Relaxed structures: NbRu2RhAl2

In NbRu2RhAl2, one Ru atom in 8 (14-fold site) was replaced by Co or Ag. All runs used one cell of 24 atoms, in which the atoms and the lattice relaxed.

NbRu2RhAl2 (P4mm), relaxed in BEEF-vdW (VASP):
{"group": "P4mm", "cell": {"a": 3.077, "c": 9.206}, "sites": [["Al", "1a", 0, 0, 0.3458], ["Al", "1a", 0, 0, 0.6525], ["Nb", "1a", 0, 0, 0.0079], ["Rh", "1b", 0.5, 0.5, 0.8214], ["Ru", "1b", 0.5, 0.5, 0.1737], ["Ru", "1b", 0.5, 0.5, 0.4986]]}

NbRu2RhAl2 (P4mm), relaxed in HSEsol (our DFT code):
{"group": "P4mm", "cell": {"a": 3.037, "c": 8.978}, "sites": [["Al", "1a", 0, 0, 0.3473], ["Al", "1a", 0, 0, 0.6511], ["Nb", "1a", 0, 0, 0.0071], ["Rh", "1b", 0.5, 0.5, 0.8251], ["Ru", "1b", 0.5, 0.5, 0.1697], ["Ru", "1b", 0.5, 0.5, 0.4998]]}

Co substituting for Ru (14-fold site) in NbRu2RhAl2 (P4mm), 1 in 8, relaxed in r2SCAN (our DFT code):
{"group": "I4mm", "cell": {"a": 6.061, "c": 18.327}, "sites": [["Al", "8c", 0.2489, 0.2489, 0.5773], ["Al", "8c", 0.2494, 0.2494, 0.424], ["Co", "2a", 0, 0, 0.6595], ["Nb", "8c", 0.246, 0.246, 0.7453], ["Rh", "2a", 0, 0, 0.3384], ["Rh", "2a", 0, 0, 0.8416], ["Rh", "4b", 0, 0.5, 0.3398], ["Ru", "2a", 0, 0, 0.0017], ["Ru", "2a", 0, 0, 0.1638], ["Ru", "2a", 0, 0, 0.5009], ["Ru", "4b", 0, 0.5, 0.0013], ["Ru", "4b", 0, 0.5, 0.1629]]}

Co substituting for Ru (14-fold site) in NbRu2RhAl2 (P4mm), 1 in 8, relaxed in PBEsol (our DFT code):
{"group": "I4mm", "cell": {"a": 6.035, "c": 18.27}, "sites": [["Al", "8c", 0.2486, 0.2486, 0.5779], ["Al", "8c", 0.2495, 0.2495, 0.4235], ["Co", "2a", 0, 0, 0.66], ["Nb", "8c", 0.2461, 0.2461, 0.7453], ["Rh", "2a", 0, 0, 0.3384], ["Rh", "2a", 0, 0, 0.8415], ["Rh", "4b", 0, 0.5, 0.3396], ["Ru", "2a", 0, 0, 0.0018], ["Ru", "2a", 0, 0, 0.1635], ["Ru", "2a", 0, 0, 0.5008], ["Ru", "4b", 0, 0.5, 0.0014], ["Ru", "4b", 0, 0.5, 0.1628]]}

Co substituting for Ru (14-fold site) in NbRu2RhAl2 (P4mm), 1 in 8, relaxed in BEEF-vdW (VASP):
{"group": "I4mm", "cell": {"a": 6.105, "c": 18.506}, "sites": [["Al", "8c", 0.2486, 0.2486, 0.5778], ["Al", "8c", 0.2495, 0.2495, 0.4237], ["Co", "2a", 0, 0, 0.6593], ["Nb", "8c", 0.2461, 0.2461, 0.7451], ["Rh", "2a", 0, 0, 0.3387], ["Rh", "2a", 0, 0, 0.8417], ["Rh", "4b", 0, 0.5, 0.34], ["Ru", "2a", 0, 0, 0.0018], ["Ru", "2a", 0, 0, 0.1631], ["Ru", "2a", 0, 0, 0.5009], ["Ru", "4b", 0, 0.5, 0.0015], ["Ru", "4b", 0, 0.5, 0.1624]]}

Co substituting for Ru (14-fold site) in NbRu2RhAl2 (P4mm), 1 in 8, relaxed in r2SCAN+rVV10 (our DFT code):
{"group": "I4mm", "cell": {"a": 6.043, "c": 18.304}, "sites": [["Al", "8c", 0.2488, 0.2488, 0.5774], ["Al", "8c", 0.2494, 0.2494, 0.4239], ["Co", "2a", 0, 0, 0.6592], ["Nb", "8c", 0.2459, 0.2459, 0.7454], ["Rh", "2a", 0, 0, 0.3385], ["Rh", "2a", 0, 0, 0.8418], ["Rh", "4b", 0, 0.5, 0.3399], ["Ru", "2a", 0, 0, 0.0017], ["Ru", "2a", 0, 0, 0.1636], ["Ru", "2a", 0, 0, 0.5008], ["Ru", "4b", 0, 0.5, 0.0013], ["Ru", "4b", 0, 0.5, 0.1627]]}

Co substituting for Ru (14-fold site) in NbRu2RhAl2 (P4mm), 1 in 8, relaxed in HSE06 (our DFT code):
{"group": "I4mm", "cell": {"a": 6.057, "c": 18.159}, "sites": [["Al", "8c", 0.2492, 0.2492, 0.5768], ["Al", "8c", 0.2494, 0.2494, 0.4243], ["Co", "2a", 0, 0, 0.6602], ["Nb", "8c", 0.2464, 0.2464, 0.7452], ["Rh", "2a", 0, 0, 0.3375], ["Rh", "2a", 0, 0, 0.8404], ["Rh", "4b", 0, 0.5, 0.339], ["Ru", "2a", 0, 0, 0.0013], ["Ru", "2a", 0, 0, 0.1651], ["Ru", "2a", 0, 0, 0.5009], ["Ru", "4b", 0, 0.5, 0.0012], ["Ru", "4b", 0, 0.5, 0.1643]]}

Co substituting for Ru (14-fold site) in NbRu2RhAl2 (P4mm), 1 in 8, relaxed in HSEsol (our DFT code):
{"group": "I4mm", "cell": {"a": 6.019, "c": 18.056}, "sites": [["Al", "8c", 0.2493, 0.2493, 0.4242], ["Al", "8c", 0.2493, 0.2493, 0.577], ["Co", "2a", 0, 0, 0.6605], ["Nb", "8c", 0.2462, 0.2462, 0.7453], ["Rh", "2a", 0, 0, 0.3374], ["Rh", "2a", 0, 0, 0.8404], ["Rh", "4b", 0, 0.5, 0.3389], ["Ru", "2a", 0, 0, 0.0012], ["Ru", "2a", 0, 0, 0.165], ["Ru", "2a", 0, 0, 0.501], ["Ru", "4b", 0, 0.5, 0.0012], ["Ru", "4b", 0, 0.5, 0.1642]]}

Ag substituting for Ru (14-fold site) in NbRu2RhAl2 (P4mm), 1 in 8, relaxed in r2SCAN (our DFT code):
{"group": "I4mm", "cell": {"a": 6.032, "c": 18.83}, "sites": [["Ag", "2a", 0, 0, 0.6496], ["Al", "8c", 0.2409, 0.2409, 0.0748], ["Al", "8c", 0.249, 0.249, 0.424], ["Nb", "8c", 0.2494, 0.2494, 0.2491], ["Rh", "2a", 0, 0, 0.3419], ["Rh", "2a", 0, 0, 0.8423], ["Rh", "4b", 0, 0.5, 0.3429], ["Ru", "2a", 0, 0, 0.1619], ["Ru", "2a", 0, 0, 0.5001], ["Ru", "2a", 0, 0, 0.9984], ["Ru", "4b", 0, 0.5, 0.001], ["Ru", "4b", 0, 0.5, 0.1632]]}

Ag substituting for Ru (14-fold site) in NbRu2RhAl2 (P4mm), 1 in 8, relaxed in PBEsol (our DFT code):
{"group": "I4mm", "cell": {"a": 5.993, "c": 18.836}, "sites": [["Ag", "2a", 0, 0, 0.6504], ["Al", "8c", 0.2415, 0.2415, 0.0754], ["Al", "8c", 0.2492, 0.2492, 0.4235], ["Nb", "8c", 0.2489, 0.2489, 0.2491], ["Rh", "2a", 0, 0, 0.3422], ["Rh", "2a", 0, 0, 0.8424], ["Rh", "4b", 0, 0.5, 0.3427], ["Ru", "2a", 0, 0, 0.1617], ["Ru", "2a", 0, 0, 0.5004], ["Ru", "2a", 0, 0, 0.9985], ["Ru", "4b", 0, 0.5, 0.0009], ["Ru", "4b", 0, 0.5, 0.1627]]}

Ag substituting for Ru (14-fold site) in NbRu2RhAl2 (P4mm), 1 in 8, relaxed in BEEF-vdW (VASP):
{"group": "I4mm", "cell": {"a": 6.073, "c": 19.038}, "sites": [["Ag", "2a", 0, 0, 0.6504], ["Al", "8c", 0.2408, 0.2408, 0.0751], ["Al", "8c", 0.2491, 0.2491, 0.4238], ["Nb", "8c", 0.2483, 0.2483, 0.249], ["Rh", "2a", 0, 0, 0.3426], ["Rh", "2a", 0, 0, 0.8422], ["Rh", "4b", 0, 0.5, 0.343], ["Ru", "2a", 0, 0, 0.1612], ["Ru", "2a", 0, 0, 0.5005], ["Ru", "2a", 0, 0, 0.9982], ["Ru", "4b", 0, 0.5, 0.001], ["Ru", "4b", 0, 0.5, 0.1627]]}

Ag substituting for Ru (14-fold site) in NbRu2RhAl2 (P4mm), 1 in 8, relaxed in r2SCAN+rVV10 (our DFT code):
{"group": "I4mm", "cell": {"a": 6.015, "c": 18.794}, "sites": [["Ag", "2a", 0, 0, 0.6497], ["Al", "8c", 0.241, 0.241, 0.0749], ["Al", "8c", 0.249, 0.249, 0.424], ["Nb", "8c", 0.2495, 0.2495, 0.2491], ["Rh", "2a", 0, 0, 0.342], ["Rh", "2a", 0, 0, 0.8424], ["Rh", "4b", 0, 0.5, 0.3429], ["Ru", "2a", 0, 0, 0.1619], ["Ru", "2a", 0, 0, 0.5001], ["Ru", "2a", 0, 0, 0.9984], ["Ru", "4b", 0, 0.5, 0.001], ["Ru", "4b", 0, 0.5, 0.163]]}

Ag substituting for Ru (14-fold site) in NbRu2RhAl2 (P4mm), 1 in 8, relaxed in HSE06 (our DFT code):
{"group": "I4mm", "cell": {"a": 6.027, "c": 18.67}, "sites": [["Ag", "2a", 0, 0, 0.6479], ["Al", "8c", 0.2407, 0.2407, 0.0745], ["Al", "8c", 0.2489, 0.2489, 0.4244], ["Nb", "8c", 0.2485, 0.2485, 0.749], ["Rh", "2a", 0, 0, 0.3394], ["Rh", "2a", 0, 0, 0.8422], ["Rh", "4b", 0, 0.5, 0.3423], ["Ru", "2a", 0, 0, 0.1641], ["Ru", "2a", 0, 0, 0.4987], ["Ru", "2a", 0, 0, 0.999], ["Ru", "4b", 0, 0.5, 0.0012], ["Ru", "4b", 0, 0.5, 0.1649]]}

Ag substituting for Ru (14-fold site) in NbRu2RhAl2 (P4mm), 1 in 8, relaxed in HSEsol (our DFT code):
{"group": "I4mm", "cell": {"a": 5.986, "c": 18.569}, "sites": [["Ag", "2a", 0, 0, 0.6482], ["Al", "8c", 0.2409, 0.2409, 0.0747], ["Al", "8c", 0.2489, 0.2489, 0.4243], ["Nb", "8c", 0.2485, 0.2485, 0.7491], ["Rh", "2a", 0, 0, 0.3396], ["Rh", "2a", 0, 0, 0.8423], ["Rh", "4b", 0, 0.5, 0.3422], ["Ru", "2a", 0, 0, 0.1638], ["Ru", "2a", 0, 0, 0.4989], ["Ru", "2a", 0, 0, 0.9989], ["Ru", "4b", 0, 0.5, 0.0011], ["Ru", "4b", 0, 0.5, 0.1646]]}
